Relaxed structures: Hf4CN3

Shear strain was applied to Hf4CN3 between [010] and [100]. The strain is the decrease of the right angle between them, in hundredths of a radian. Indices refer to the conventional cell of the ordered crystal (C2/c). On the cubic axes of the simpler crystal in which C and N aren't told apart, [010] is of the type <110> and [100] is of the type <211>. Only the atoms relaxed in the strained cells.

Hf4CN3 (C2/c), relaxed in PBEsol (VASP):
{"group": "C2/c", "cell": {"a": 11.079, "b": 6.395, "c": 5.534, "beta": 109.46}, "sites": [["C", "4e", 0, 0.3736, 0.25], ["Hf", "8f", 0.1234, 0.3761, 0.9992], ["Hf", "8f", 0.1239, 0.1264, 0.4986], ["N", "4e", 0, 0.1236, 0.75], ["N", "8f", 0.2499, 0.125, 0.2523]]}

Hf4CN3 (C2/c), +1.5% shear strain between [010] and [100], relaxed in r2SCAN (VASP):
{"group": "P-1", "cell": {"a": 5.56, "b": 6.388, "c": 6.427, "alpha": 119.34, "beta": 90.29, "gamma": 106.72}, "sites": [["C", "2i", 0.2497, 0.9999, 0.3731], ["Hf", "2i", 0.0007, 0.7542, 0.5009], ["Hf", "2i", 0.0025, 0.7535, 0.0044], ["Hf", "2i", 0.4981, 0.2473, 0.2505], ["Hf", "2i", 0.4988, 0.2451, 0.7451], ["N", "2i", 0.2479, 0.5008, 0.8755], ["N", "2i", 0.2504, 0.0002, 0.8771], ["N", "2i", 0.2521, 0.4992, 0.3744]]}

Hf4CN3 (C2/c), +1.5% shear strain between [010] and [100], relaxed in PBEsol (VASP):
{"group": "P-1", "cell": {"a": 5.534, "b": 6.355, "c": 6.395, "alpha": 119.35, "beta": 90.29, "gamma": 106.73}, "sites": [["C", "2i", 0.2498, 0.9999, 0.3735], ["Hf", "2i", 0.0007, 0.7529, 0.5008], ["Hf", "2i", 0.0016, 0.7525, 0.003], ["Hf", "2i", 0.4988, 0.2481, 0.2501], ["Hf", "2i", 0.499, 0.2466, 0.7466], ["N", "2i", 0.2477, 0.5003, 0.8752], ["N", "2i", 0.2503, 0.0001, 0.8765], ["N", "2i", 0.2523, 0.4997, 0.3747]]}

Hf4CN3 (C2/c), +3% shear strain between [010] and [100], relaxed in r2SCAN (VASP):
{"group": "P-1", "cell": {"a": 5.56, "b": 6.347, "c": 6.428, "alpha": 118.69, "beta": 90.57, "gamma": 106.69}, "sites": [["C", "2i", 0.2495, 0.9997, 0.3729], ["Hf", "2i", 0.0005, 0.7539, 0.5013], ["Hf", "2i", 0.0027, 0.7539, 0.0051], ["Hf", "2i", 0.4984, 0.2479, 0.2505], ["Hf", "2i", 0.4985, 0.2447, 0.7442], ["N", "2i", 0.248, 0.5009, 0.8758], ["N", "2i", 0.2509, 0.0004, 0.8773], ["N", "2i", 0.252, 0.4991, 0.3741]]}

Hf4CN3 (C2/c), +3% shear strain between [010] and [100], relaxed in PBEsol (VASP):
{"group": "P-1", "cell": {"a": 5.534, "b": 6.313, "c": 6.396, "alpha": 118.7, "beta": 90.57, "gamma": 106.7}, "sites": [["C", "2i", 0.2496, 0.9998, 0.3734], ["Hf", "2i", 0.0005, 0.7526, 0.5012], ["Hf", "2i", 0.0018, 0.7528, 0.0036], ["Hf", "2i", 0.4987, 0.2462, 0.7459], ["Hf", "2i", 0.499, 0.2486, 0.2501], ["N", "2i", 0.2478, 0.5004, 0.8754], ["N", "2i", 0.2506, 0.0003, 0.8766], ["N", "2i", 0.2522, 0.4997, 0.3746]]}

Hf4CN3 (C2/c), +4.5% shear strain between [010] and [100], relaxed in r2SCAN (VASP):
{"group": "P-1", "cell": {"a": 5.56, "b": 6.305, "c": 6.429, "alpha": 118.04, "beta": 90.86, "gamma": 106.65}, "sites": [["C", "2i", 0.2492, 0.9995, 0.3727], ["Hf", "2i", 0.0003, 0.7536, 0.5018], ["Hf", "2i", 0.003, 0.7542, 0.0057], ["Hf", "2i", 0.498, 0.2442, 0.7433], ["Hf", "2i", 0.4988, 0.2485, 0.2505], ["N", "2i", 0.248, 0.501, 0.8761], ["N", "2i", 0.2513, 0.0007, 0.8776], ["N", "2i", 0.252, 0.4991, 0.3738]]}

Hf4CN3 (C2/c), +4.5% shear strain between [010] and [100], relaxed in PBEsol (VASP):
{"group": "P-1", "cell": {"a": 5.534, "b": 6.272, "c": 6.397, "alpha": 118.05, "beta": 90.86, "gamma": 106.66}, "sites": [["C", "2i", 0.2494, 0.9997, 0.3732], ["Hf", "2i", 0.0004, 0.7523, 0.5015], ["Hf", "2i", 0.002, 0.7532, 0.0041], ["Hf", "2i", 0.4984, 0.2458, 0.7451], ["Hf", "2i", 0.4994, 0.2491, 0.2501], ["N", "2i", 0.2478, 0.5004, 0.8756], ["N", "2i", 0.251, 0.0005, 0.8768], ["N", "2i", 0.2522, 0.4997, 0.3743]]}
